Relaxed structures: BaSrMg4

In BaSrMg4, every Ba atom was replaced by K or Rb. Each began in the structure of BaSrMg4, and the atoms and the lattice relaxed within its symmetry.

BaSrMg4 (F-43m), relaxed in LDA (Quantum ESPRESSO):
{"group": "F-43m", "cell": {"a": 8.977}, "sites": [["Ba", "4a", 0, 0, 0], ["Mg", "16e", 0.1251, 0.1251, 0.6251], ["Sr", "4c", 0.25, 0.25, 0.25]]}

BaSrMg4 (F-43m), relaxed in MS0 (VASP):
{"group": "F-43m", "cell": {"a": 9.242}, "sites": [["Ba", "4a", 0, 0, 0], ["Mg", "16e", 0.1258, 0.1258, 0.6258], ["Sr", "4c", 0.25, 0.25, 0.25]]}

BaSrMg4 (F-43m), relaxed in WC (SIESTA):
{"group": "F-43m", "cell": {"a": 9.108}, "sites": [["Ba", "4a", 0, 0, 0], ["Mg", "16e", 0.1251, 0.1251, 0.6251], ["Sr", "4c", 0.25, 0.25, 0.25]]}

KSrMg4 (F-43m), relaxed in PBEsol (VASP):
{"group": "F-43m", "cell": {"a": 9.11}, "sites": [["K", "4a", 0, 0, 0], ["Mg", "16e", 0.1247, 0.1247, 0.6247], ["Sr", "4c", 0.25, 0.25, 0.25]]}

KSrMg4 (F-43m), relaxed in LDA (Quantum ESPRESSO):
{"group": "F-43m", "cell": {"a": 8.96}, "sites": [["K", "4a", 0, 0, 0], ["Mg", "16e", 0.1247, 0.1247, 0.6247], ["Sr", "4c", 0.25, 0.25, 0.25]]}

KSrMg4 (F-43m), relaxed in MS0 (VASP):
{"group": "F-43m", "cell": {"a": 9.228}, "sites": [["K", "4a", 0, 0, 0], ["Mg", "16e", 0.1248, 0.1248, 0.6248], ["Sr", "4c", 0.25, 0.25, 0.25]]}

KSrMg4 (F-43m), relaxed in WC (SIESTA):
{"group": "F-43m", "cell": {"a": 9.11}, "sites": [["K", "4a", 0, 0, 0], ["Mg", "16e", 0.1246, 0.1246, 0.6246], ["Sr", "4c", 0.25, 0.25, 0.25]]}

RbSrMg4 (F-43m), relaxed in PBEsol (VASP):
{"group": "F-43m", "cell": {"a": 9.214}, "sites": [["Mg", "16e", 0.1241, 0.1241, 0.6241], ["Rb", "4a", 0, 0, 0], ["Sr", "4c", 0.25, 0.25, 0.25]]}

RbSrMg4 (F-43m), relaxed in LDA (Quantum ESPRESSO):
{"group": "F-43m", "cell": {"a": 9.063}, "sites": [["Mg", "16e", 0.1241, 0.1241, 0.6241], ["Rb", "4a", 0, 0, 0], ["Sr", "4c", 0.25, 0.25, 0.25]]}

RbSrMg4 (F-43m), relaxed in MS0 (VASP):
{"group": "F-43m", "cell": {"a": 9.346}, "sites": [["Mg", "16e", 0.1241, 0.1241, 0.6241], ["Rb", "4a", 0, 0, 0], ["Sr", "4c", 0.25, 0.25, 0.25]]}

RbSrMg4 (F-43m), relaxed in WC (SIESTA):
{"group": "F-43m", "cell": {"a": 9.215}, "sites": [["Mg", "16e", 0.1242, 0.1242, 0.6242], ["Rb", "4a", 0, 0, 0], ["Sr", "4c", 0.25, 0.25, 0.25]]}

RbSrMg4 (F-43m), held on the lattice of BaSrMg4, relaxed in r2SCAN (VASP):
{"group": "F-43m", "cell": {"a": 9.22}, "sites": [["Mg", "16e", 0.1238, 0.1238, 0.6238], ["Rb", "4a", 0, 0, 0], ["Sr", "4c", 0.25, 0.25, 0.25]]}

RbSrMg4 (F-43m), held on the lattice of BaSrMg4, relaxed in PBEsol (VASP):
{"group": "F-43m", "cell": {"a": 9.114}, "sites": [["Mg", "16e", 0.1241, 0.1241, 0.6241], ["Rb", "4a", 0, 0, 0], ["Sr", "4c", 0.25, 0.25, 0.25]]}

RbSrMg4 (F-43m), held on the lattice of BaSrMg4, relaxed in LDA (Quantum ESPRESSO):
{"group": "F-43m", "cell": {"a": 8.977}, "sites": [["Mg", "16e", 0.1242, 0.1242, 0.6242], ["Rb", "4a", 0, 0, 0], ["Sr", "4c", 0.25, 0.25, 0.25]]}

RbSrMg4 (F-43m), held on the lattice of BaSrMg4, relaxed in MS0 (VASP):
{"group": "F-43m", "cell": {"a": 9.242}, "sites": [["Mg", "16e", 0.124, 0.124, 0.624], ["Rb", "4a", 0, 0, 0], ["Sr", "4c", 0.25, 0.25, 0.25]]}

RbSrMg4 (F-43m), held on the lattice of BaSrMg4, relaxed in WC (SIESTA):
{"group": "F-43m", "cell": {"a": 9.108}, "sites": [["Mg", "16e", 0.1241, 0.1241, 0.6241], ["Rb", "4a", 0, 0, 0], ["Sr", "4c", 0.25, 0.25, 0.25]]}
